Relaxed structures: InGa3Te4

Biaxial strain was applied to InGa3Te4 in the (0001) plane. Positive strain is tensile. The atoms and the rest of the lattice relaxed, so that the only stress is the imposed one.

InGa3Te4 (P3m1), -2% biaxial strain in the (0001) plane, relaxed in PBE+D3(BJ) (GPAW):
{"group": "P3m1", "cell": {"a": 4.042, "c": 17.093}, "sites": [["Ga", "1a", 0, 0, 0.3307], ["Ga", "1c", "2/3", "1/3", 0.6774], ["Ga", "1c", "2/3", "1/3", 0.8205], ["In", "1a", 0, 0, 0.1784], ["Te", "1a", 0, 0, 0.6014], ["Te", "1a", 0, 0, 0.8964], ["Te", "1c", "2/3", "1/3", 0.0881], ["Te", "1c", "2/3", "1/3", 0.407]]}

InGa3Te4 (P3m1), -1% biaxial strain in the (0001) plane, relaxed in PBE+D3(BJ) (GPAW):
{"group": "P3m1", "cell": {"a": 4.083, "c": 17.0}, "sites": [["Ga", "1a", 0, 0, 0.3311], ["Ga", "1c", "2/3", "1/3", 0.677], ["Ga", "1c", "2/3", "1/3", 0.8209], ["In", "1a", 0, 0, 0.1779], ["Te", "1a", 0, 0, 0.6016], ["Te", "1a", 0, 0, 0.8961], ["Te", "1c", "2/3", "1/3", 0.0885], ["Te", "1c", "2/3", "1/3", 0.4068]]}

InGa3Te4 (P3m1), +1% biaxial strain in the (0001) plane, relaxed in PBE+D3(BJ) (GPAW):
{"group": "P3m1", "cell": {"a": 4.165, "c": 16.806}, "sites": [["Ga", "1a", 0, 0, 0.3321], ["Ga", "1c", "2/3", "1/3", 0.6759], ["Ga", "1c", "2/3", "1/3", 0.8219], ["In", "1a", 0, 0, 0.1768], ["Te", "1a", 0, 0, 0.6021], ["Te", "1a", 0, 0, 0.8956], ["Te", "1c", "2/3", "1/3", 0.0891], ["Te", "1c", "2/3", "1/3", 0.4065]]}

InGa3Te4 (P3m1), +2% biaxial strain in the (0001) plane, relaxed in PBE+D3(BJ) (GPAW):
{"group": "P3m1", "cell": {"a": 4.207, "c": 16.703}, "sites": [["Ga", "1a", 0, 0, 0.3327], ["Ga", "1c", "2/3", "1/3", 0.6753], ["Ga", "1c", "2/3", "1/3", 0.8224], ["In", "1a", 0, 0, 0.1762], ["Te", "1a", 0, 0, 0.6023], ["Te", "1a", 0, 0, 0.8954], ["Te", "1c", "2/3", "1/3", 0.0894], ["Te", "1c", "2/3", "1/3", 0.4063]]}

InGa3Te4 (P3m1), +2% biaxial strain in the (0001) plane, other dimensions held, relaxed in PBE+D3(BJ) (GPAW):
{"group": "P3m1", "cell": {"a": 4.207, "c": 16.905}, "sites": [["Ga", "1a", 0, 0, 0.3318], ["Ga", "1c", "2/3", "1/3", 0.6761], ["Ga", "1c", "2/3", "1/3", 0.8217], ["In", "1a", 0, 0, 0.1769], ["Te", "1a", 0, 0, 0.6037], ["Te", "1a", 0, 0, 0.8941], ["Te", "1c", "2/3", "1/3", 0.0908], ["Te", "1c", "2/3", "1/3", 0.4048]]}
